Relaxed structures: Pd2Si

In Pd2Si, every Pd atom was replaced by Co or Ni. Each began in the structure of Pd2Si, and the atoms and the lattice relaxed within its symmetry.

Pd2Si (P-62m), relaxed in BEEF-vdW (VASP):
{"group": "P-62m", "cell": {"a": 6.585, "c": 3.502}, "sites": [["Pd", "3f", 0, 0.6051, 0], ["Pd", "3g", 0, 0.2643, 0.5], ["Si", "1a", 0, 0, 0], ["Si", "2d", "1/3", "2/3", 0.5]]}

Co2Si (P-62m), spin-polarized, relaxed in r2SCAN (our DFT code):
{"group": "P-62m", "cell": {"a": 5.773, "c": 3.448}, "sites": [["Co", "3f", 0, 0.5915, 0], ["Co", "3g", 0, 0.251, 0.5], ["Si", "1a", 0, 0, 0], ["Si", "2d", "1/3", "2/3", 0.5]]}

Co2Si (P-62m), spin-polarized, relaxed in BEEF-vdW (VASP):
{"group": "P-62m", "cell": {"a": 5.828, "c": 3.467}, "sites": [["Co", "3f", 0, 0.5915, 0], ["Co", "3g", 0, 0.2527, 0.5], ["Si", "1a", 0, 0, 0], ["Si", "2d", "1/3", "2/3", 0.5]]}

Co2Si (P-62m), spin-polarized, relaxed in r2SCAN+rVV10 (our DFT code):
{"group": "P-62m", "cell": {"a": 5.762, "c": 3.437}, "sites": [["Co", "3f", 0, 0.5914, 0], ["Co", "3g", 0, 0.251, 0.5], ["Si", "1a", 0, 0, 0], ["Si", "2d", "1/3", "2/3", 0.5]]}

Ni2Si (P-62m), relaxed in BEEF-vdW (VASP):
{"group": "P-62m", "cell": {"a": 6.471, "c": 2.766}, "sites": [["Ni", "3f", 0, 0.6239, 0], ["Ni", "3g", 0, 0.2873, 0.5], ["Si", "1a", 0, 0, 0], ["Si", "2d", "1/3", "2/3", 0.5]]}

Co2Si (P-62m), held on the lattice of Pd2Si, spin-polarized, relaxed in r2SCAN (our DFT code):
{"group": "P-62m", "cell": {"a": 6.471, "c": 3.501}, "sites": [["Co", "3f", 0, 0.5549, 0], ["Co", "3g", 0, 0.257, 0.5], ["Si", "1a", 0, 0, 0], ["Si", "2d", "1/3", "2/3", 0.5]]}

Co2Si (P-62m), held on the lattice of Pd2Si, spin-polarized, relaxed in PBEsol (our DFT code):
{"group": "P-62m", "cell": {"a": 6.467, "c": 3.446}, "sites": [["Co", "3f", 0, 0.61, 0], ["Co", "3g", 0, 0.2614, 0.5], ["Si", "1a", 0, 0, 0], ["Si", "2d", "1/3", "2/3", 0.5]]}

Co2Si (P-62m), held on the lattice of Pd2Si, spin-polarized, relaxed in BEEF-vdW (VASP):
{"group": "P-62m", "cell": {"a": 6.585, "c": 3.502}, "sites": [["Co", "3f", 0, 0.6062, 0], ["Co", "3g", 0, 0.2604, 0.5], ["Si", "1a", 0, 0, 0], ["Si", "2d", "1/3", "2/3", 0.5]]}

Co2Si (P-62m), held on the lattice of Pd2Si, spin-polarized, relaxed in r2SCAN+rVV10 (our DFT code):
{"group": "P-62m", "cell": {"a": 6.462, "c": 3.476}, "sites": [["Co", "3f", 0, 0.5564, 0], ["Co", "3g", 0, 0.2574, 0.5], ["Si", "1a", 0, 0, 0], ["Si", "2d", "1/3", "2/3", 0.5]]}
